Computed properties of Ta2VN3 (P-62c)

Ta2VN3 was derived from Ta2NbN3 (P-62c; itself made from TaN by substitution) by replacing Nb by V.

How was it computed?
Structure relaxed by r2SCAN in our DFT code. Relaxed separately: PBEsol (our DFT code).

Computing times, on virtual CPUs of a shared AMD EPYC server
Method | k-points | One run
r2SCAN (our DFT code) | 7×7×5 | 23 s on 1 CPU
PBEsol (our DFT code) | 7×7×5 | 24 s on 1 CPU
LAK (VASP) | 7×7×5 | not given
r2SCAN-L (VASP) | 7×7×5 | not given
HISS+SOC (our DFT code) | 4×4×3 | 2.9 min on 4 CPUs
HSE06 (our DFT code) | 7×7×5 | 54 s on 4 CPUs
PBEsol+DMFT (w2dynamics) | 10×10×8 | not given
One run is the wall time to compute the 12-atom cell from scratch, at fixed geometry with those k-points, plus any analysis of its bands, orbitals and charges, which differs between methods. DMFT's k-points and times are for primitive cells, which can have fewer atoms, and one run covers its bands and all the iterations of its loop.

The resistivity is only the part that phonons cause in a perfect, ordered crystal, by the Boltzmann equation with harmonic phonons and no thermal expansion. In tests, half of 74 compounds measured 1.1 to 2 times r2SCAN's value, or 1.2 to 2.1 times PBEsol's, in part from their defects. A quarter measured more, carbides often several times as much, and a few about a third less than was computed. Spin-orbit coupling is left out, and can matter with Ta: in tests with Ta, W, Re, Ir and Pt, leaving it out put the resistivity 4 to 36% low. The mean over directions is the inverse of the mean conductivity, and is near a polycrystal's value.

Where are the atoms?
data_Ta2VN3
_symmetry_space_group_name_H-M 'P-62c'
_symmetry_Int_Tables_number 190
_cell_length_a 5.118
_cell_length_b 5.118
_cell_length_c 5.653
_cell_angle_alpha 90
_cell_angle_beta 90
_cell_angle_gamma 120
loop_
_atom_site_label
_atom_site_fract_x
_atom_site_fract_y
_atom_site_fract_z
N1 0 0.3943 0
V1 0.6667 0.3333 0.25
Ta1 0 0 0
Ta2 0.3333 0.6667 0.25

What is known of its stability?
At 0 K, r2SCAN finds no imaginary vibration in a supercell of 96 atoms.

What does the calculation predict?
Method | Formation energy (eV/atom) | Volume per atom (Å³) | Resistivity from phonons at 300 K (mean over directions), in μΩ cm | Bulk modulus (GPa)
r2SCAN | −1.268 | 10.69 | 18.3 | n/a
PBEsol | −1.255 | 10.53 | 19.7 | 314

It has no band gap in r2SCAN, and the states at the Fermi level are mainly V d and Ta d. It has none in HSE06 either. Dynamical mean-field theory (PBEsol+DMFT in w2dynamics; U = 5.8 eV and J = 0.64 eV on V d; a static U of 6 eV on N p) describes the paramagnet at 600 K. Such results depend on U and J, and some true Mott insulators stay metals. The paramagnet is a Fermi liquid. It has a mass enhancement of 1.2 and no large unscreened d moment.